Magnetic moments of Rb2V8O17 (C2/m)

The starting structure is that of K2Ti8O17 (C2/m), with Ti replaced by V, and K replaced by Rb.

Method
VASP relaxed the atoms and the lattice in PBE+U, with PBE PAW potentials (O, V_pv, Rb_sv), a 520 eV cutoff, Gaussian smearing of 0.05 eV, U = 3.25 eV on V d and 6×6×2 k-points along the computed cell's own vectors. r2SCAN was run once at that geometry, with no U, from the same starting spins. The spins are collinear and spin–orbit coupling is left out, so no moment has an orbital part. An atom's moment is the part within a sphere round it, so the atoms' moments needn't add up to the cell's. In a test, such moments on V to Ni lay typically 0.2 to 0.4 μB from measured ordered moments. In a test, a search of spin orders like the one below ended with antiparallel spins for three in four known antiferromagnets, and with parallel ones for seven in eight ferromagnets.

Computing times, on virtual CPUs of a shared server
Method | k-points | Work | Runs | Total CPU time
PBE+U (VASP) | 6×6×2 | 1 cell of 27 atoms, relaxed | 5 | 7.9 h
r2SCAN (VASP) | 6×6×2 | 1 cell of 27 atoms, fixed geometry | 1 | 3.1 h
A total includes any relaxation, mostly from another method's geometry, and further runs for band edges, spin states, other properties or references, whose cells and meshes can differ.

The PBE+U formation energy is against the pure elements, each relaxed by the same method but with no U on V. It includes the fitted corrections of Wang et al. (2021) that the Materials Project uses: −0.687 eV for each O and −1.700 eV for each V. In a test on known compounds, such values lay typically 0.05 eV per atom from measured enthalpies, and over 0.18 in one case of ten. It doesn't show whether the crystal is stable against other compounds.

Structure
The crystal is monoclinic, C2/m (No. 12), with a = 16.056 Å, b = 3.887 Å, c = 11.931 Å, β = 97.0°. These and the sites are of the conventional cell, and the computed one has 27 atoms.

Element | Site | Position | Spin moment in PBE+U (μB) | Spin moment in r2SCAN (μB)
O | 4i | 0.0694, 0, 0.2119 | −0.08 | −0.11
O | 4i | 0.1111, 0, 0.4540 | −0.09 | −0.12
O | 4i | 0.1536, 0, 0.7028 | −0.08 | −0.11
O | 4i | 0.8242, 0, 0.0676 | −0.11 | −0.13
O | 4i | 0.6373, 0, 0.0754 | −0.06 | −0.04
O | 4i | 0.3123, 0, 0.6818 | −0.02 | −0.01
O | 4i | 0.2714, 0, 0.4340 | −0.02 | 0.00
O | 4i | 0.2246, 0, 0.1807 | −0.01 | 0.00
O | 2a | 0, 0, 0 | −0.27 | −0.22
V | 4i | 0.1084, 0, 0.0728 | 1.25 | 1.26
V | 4i | 0.1580, 0, 0.3300 | 1.07 | 1.03
V | 4i | 0.2005, 0, 0.5805 | 1.06 | 1.05
V | 4i | 0.7509, 0, 0.1609 | 1.10 | 1.08
Rb | 4i | 0.4451, 0, 0.2046 | 0.00 | 0.00

Results
Net spin moment of the 27-atom cell: PBE+U gives 8.00 μB, r2SCAN gives 8.00 μB
Formation energy: PBE+U gives −2.441 eV/atom
Volume: PBE+U gives 13.69 Å³ per atom

In PBE+U the state given has parallel spins, and a gap at the computed k-points. Its spins started with sizes of 3 μB on V. The crystal was first relaxed from a start with parallel spins, and two other patterns of signs were then tried at that geometry. The first state is the one given. The nearest other had antiparallel spins that cancel, and lay 10 meV per atom of V above it. An order that wasn't tried may lie lower. The relaxation kept the symmetry of the atoms and their starting spins. Any distortions of under 0.02 Å were then averaged out.